Orthorhombic V2Ru2CoNiPt2 from first principles

This crystal was derived from VRuFePt (Pmmm) by replacing Fe by Ni, then making a 1 + 1 superlattice of Ni and Co (001) planes ({100} on the underlying tetragonal axes).

r2SCAN: meta-GGA DFT (VASP), gave the structure
MACE-MPA-0: machine-learned potential, relaxed for itself
LDA: plane-wave DFT (GPAW), at the r2SCAN geometry

Computing times, on virtual CPUs of a shared Intel Xeon server
Method | k-points | One run
r2SCAN (VASP) | 11×10×5 | not given
r2SCAN (GPAW) | 11×10×5 | 6.4 min on 8 CPUs
LDA (GPAW) | 11×10×5 | 3.9 min on 6 CPUs
TM (VASP) | 11×10×5 | not given
rSCAN (VASP) | 11×10×5 | not given
MACE-MPA-0 | n/a | under 1 s on 1 CPU
One run is the wall time to compute the 8-atom cell from scratch, at fixed geometry with those k-points, plus any analysis of its bands, orbitals and charges, which differs between methods.

The properties listed below are for a state with no moment on Co or Ni. The density of states is a broadened average over interpolated bands, and can be 20% or more from the value at the Fermi level itself.

data_V2Ru2CoNiPt2
_symmetry_space_group_name_H-M 'Pmmm'
_symmetry_Int_Tables_number 47
_cell_length_a 3.584
_cell_length_b 3.704
_cell_length_c 7.799
_cell_angle_alpha 90
_cell_angle_beta 90
_cell_angle_gamma 90
loop_
_atom_site_label
_atom_site_fract_x
_atom_site_fract_y
_atom_site_fract_z
V1 0 0 0.247
Co1 0 0.5 0
Ni1 0 0.5 0.5
Ru1 0.5 0.5 0.2484
Pt1 0.5 0 0
Pt2 0.5 0 0.5

Property | Method and value
Formation energy (eV/atom) | r2SCAN gives −0.299, MACE-MPA-0 gives −0.305
Volume per atom (Å³) | r2SCAN gives 12.94, MACE-MPA-0 gives 13.30
Bulk modulus (GPa) | MACE-MPA-0 gives 246
Density of states within 0.4 eV of E_F (states/eV per atom) | r2SCAN gives 0.85, LDA gives 0.95

It has no band gap in r2SCAN.

At 0 K, MACE-MPA-0 finds it unstable, with imaginary vibration in a supercell of 32 atoms (down to 28i cm⁻¹).